AgRbK2OI2 (I4mm)

AgRbK2OI2 was modelled from CsRbK2OI2 (I4mm) by replacing Cs by Ag.

How was it computed?
The geometry is from r2SCAN (our DFT code, 500 eV cutoff) under symmetry constraints. Values from the hybrid HSE06 (VASP) and PBEsol (our DFT code) follow a separate relaxation.

Computing times, on virtual CPUs of a shared AMD EPYC server
Method | k-points | One run
r2SCAN (our DFT code) | 5×5×5 | 66 s on 1 CPU
PBEsol (our DFT code) | 5×5×5 | 43 s on 1 CPU
r2SCAN+D3(BJ) (our DFT code) | 5×5×5 | 32 s on 1 CPU
DD-RSH-CAM (our DFT code) | 3×3×3 | 1.9 min on 1 CPU
HSE06 (VASP) | 3×3×3 | not given
One run is the wall time to compute the 7-atom cell from scratch, at fixed geometry with those k-points, plus any analysis of its bands, orbitals and charges, which differs between methods. One run of DD-RSH-CAM (our DFT code) leaves out the run for its permittivity. Semilocal runs correct the energies, forces and stresses of HSE06 (VASP) for a coarse k-mesh, and a single run's time leaves them out.

The cell's proportions changed by 22% as it relaxed. Spin-orbit coupling is left out of the properties listed below, though the crystal holds I. The formation energy's elemental references include the I2 molecule. The HSE06 k-mesh is coarse, which can put its gap about 0.05 eV off.

Where are the atoms?
The crystal is tetragonal (I4mm). Its primitive cell in POSCAR format:
AgRbK2OI2
1.0
0 -5.5566 0
-5.5566 0 0
2.7783 -2.7783 -7.8249
O K Rb I Ag
1 2 1 2 1
Direct
0.1342 0.8658 0.7317
0.6353 0.8647 0.7294
0.1353 0.3647 0.7294
0.3023 0.6977 0.3954
0.517 0.483 0.966
0.8261 0.1739 0.3478
0.002 0.998 0.996

What does the calculation predict?
Property | Method and value
Band gap (eV) | r2SCAN gives 2.33, HSE06 gives 3.07, PBEsol gives 1.92
Formation energy (eV/atom) | r2SCAN gives −1.258, HSE06 gives −1.152, PBEsol gives −1.120
Volume per atom (Å³) | r2SCAN gives 34.51, HSE06 gives 35.89, PBEsol gives 33.79
Harmonic-mean electron mass (m_e) | r2SCAN gives 0.391, HSE06 gives 0.382, PBEsol gives 0.370

In r2SCAN the gap is nearly direct; the valence edge is mainly O p; the conduction edge is mainly Rb s and K s. The hybrid DD-RSH-CAM in our DFT code disagrees on the band gap, giving 4.75 eV. Local-orbital LDA in the program CP2K disagrees on the volume per atom, giving 31.00 Å³.

What is known of its stability?
At 0 K, r2SCAN finds a vibration that is very soft or unstable.